Crystal record: Ta3WS6 (R3)

This crystal was modelled from Nb3WO6 (R3; itself made from V3MoO6 by substitution) by replacing O by S, then replacing Nb by Ta.

Quantum ESPRESSO relaxed the cell in PBEsol, with PseudoDojo 0.4.1 norm-conserving PBEsol pseudopotentials, cutoffs of 80 Ry for the orbitals and 320 Ry for the density, and Gaussian smearing of 0.1 eV. That geometry also served for the hybrid HSE06 (VASP). A copy was also relaxed with the machine-learned potential PET-OMat-S.

Computing times, on virtual CPUs of a shared Intel Xeon server
Method | k-points | One run
PBEsol (Quantum ESPRESSO) | 7×7×7 | 7.9 min on 8 CPUs
r2SCAN (GPAW) | 7×7×7 | not given
MN15-L (VASP) | 7×7×7 | not given
HSE06 (VASP) | 6×6×6 | not given
PET-OMat-S | n/a | under 1 s on 1 CPU
One run is the wall time to compute the 10-atom cell from scratch, at fixed geometry with those k-points, plus any analysis of its bands, orbitals and charges, which differs between methods. HSE06 (VASP) takes its exact exchange from every second k-point along each axis.

The formation energy's elemental references include the S8 molecule. HSE06 tends to make a metal's bands too wide and its moments too large, so a GGA is often nearer to measurement. The density of states is a broadened average over interpolated bands, and can be 20% or more from the value at the Fermi level itself.

The crystal is trigonal (R3). Its primitive cell in POSCAR format:
Ta3WS6
1.0
2.8339 1.6362 -6.1399
0 -3.2723 -6.1399
-2.8339 1.6362 -6.1399
S Ta W
6 3 1
Direct
0.252 0.9086 0.5867
0.5867 0.252 0.9086
0.9086 0.5867 0.252
0.4042 0.7526 0.0957
0.0957 0.4042 0.7526
0.7526 0.0957 0.4042
0.6677 0.6677 0.6677
0.8323 0.8323 0.8323
0.3328 0.3328 0.3328
0.1674 0.1674 0.1674

At 0 K, PET-OMat-S finds no imaginary vibration in a supercell of 80 atoms.

Property | PBEsol | HSE06 | PET-OMat-S
Formation energy (eV/atom) | −0.891 | n/a | −0.761
Volume per atom (Å³) | 17.08 | n/a | 17.84
Bulk modulus (GPa) | n/a | n/a | 129
Density of states at E_F (states/eV per atom) | 0.52 | 0.40 | n/a

It has no band gap in PBEsol, and the states at the Fermi level are mainly Ta d, S p and W d. It has none in HSE06 either.